Relaxed structures: Mn8Ga

In Mn8Ga, every Mn atom was replaced by Cu or Rh. Each began in the structure of Mn8Ga, and the atoms and the lattice relaxed within its symmetry.

Rh8Ga (I4/mmm), relaxed in PBEsol (VASP):
{"group": "I4/mmm", "cell": {"a": 8.024, "c": 3.797}, "sites": [["Ga", "2a", 0, 0, 0], ["Rh", "8h", 0.1686, 0.1686, 0.5], ["Rh", "8i", 0, 0.3334, 0]]}

Rh8Ga (I4/mmm), held on the lattice of Mn8Ga, relaxed in r2SCAN (VASP):
{"group": "I4/mmm", "cell": {"a": 7.441, "c": 3.531}, "sites": [["Ga", "2a", 0, 0, 0], ["Rh", "8h", 0.1662, 0.1662, 0.5], ["Rh", "8i", 0, 0.3318, 0]]}

Rh8Ga (I4/mmm), held on the lattice of Mn8Ga, relaxed in PBEsol (VASP):
{"group": "I4/mmm", "cell": {"a": 7.419, "c": 3.514}, "sites": [["Ga", "2a", 0, 0, 0], ["Rh", "8h", 0.1665, 0.1665, 0.5], ["Rh", "8i", 0, 0.3322, 0]]}
